Relaxed structures: RbKSc2P2O

In RbKSc2P2O, every Sc atom was replaced by In, Lu or Bi. Each began in the structure of RbKSc2P2O, and the atoms and the lattice relaxed within its symmetry.

RbKIn2P2O (I4mm), relaxed in PBEsol (VASP):
{"group": "I4mm", "cell": {"a": 4.488, "c": 16.465}, "sites": [["In", "4b", 0, 0.5, 0.3158], ["K", "2a", 0, 0, 0.6477], ["O", "2a", 0, 0, 0.8139], ["P", "2a", 0, 0, 0.2111], ["P", "2a", 0, 0, 0.4198], ["Rb", "2a", 0, 0, 0.9922]]}

RbKLu2P2O (I4mm), relaxed in PBEsol (VASP):
{"group": "I4mm", "cell": {"a": 4.48, "c": 16.834}, "sites": [["K", "2a", 0, 0, 0.6376], ["Lu", "4b", 0, 0.5, 0.3156], ["O", "2a", 0, 0, 0.8145], ["P", "2a", 0, 0, 0.2109], ["P", "2a", 0, 0, 0.4203], ["Rb", "2a", 0, 0, 0.0017]]}

RbKBi2P2O (I4mm), unstable to distortion according to a learned potential, relaxed in PBEsol (VASP):
{"group": "I4mm", "cell": {"a": 4.783, "c": 16.447}, "sites": [["Bi", "4b", 0, 0.5, 0.316], ["K", "2a", 0, 0, 0.6421], ["O", "2a", 0, 0, 0.8137], ["P", "2a", 0, 0, 0.2038], ["P", "2a", 0, 0, 0.4295], ["Rb", "2a", 0, 0, 0.9951]]}

RbKLu2P2O (I4mm), held on the lattice of RbKSc2P2O, relaxed in r2SCAN (VASP):
{"group": "I4mm", "cell": {"a": 4.329, "c": 17.099}, "sites": [["K", "2a", 0, 0, 0.6359], ["Lu", "4b", 0, 0.5, 0.3155], ["O", "2a", 0, 0, 0.8139], ["P", "2a", 0, 0, 0.2096], ["P", "2a", 0, 0, 0.421], ["Rb", "2a", 0, 0, 0.0046]]}

RbKLu2P2O (I4mm), held on the lattice of RbKSc2P2O, relaxed in PBEsol (VASP):
{"group": "I4mm", "cell": {"a": 4.289, "c": 16.946}, "sites": [["K", "2a", 0, 0, 0.6363], ["Lu", "4b", 0, 0.5, 0.3155], ["O", "2a", 0, 0, 0.814], ["P", "2a", 0, 0, 0.2092], ["P", "2a", 0, 0, 0.4217], ["Rb", "2a", 0, 0, 0.004]]}
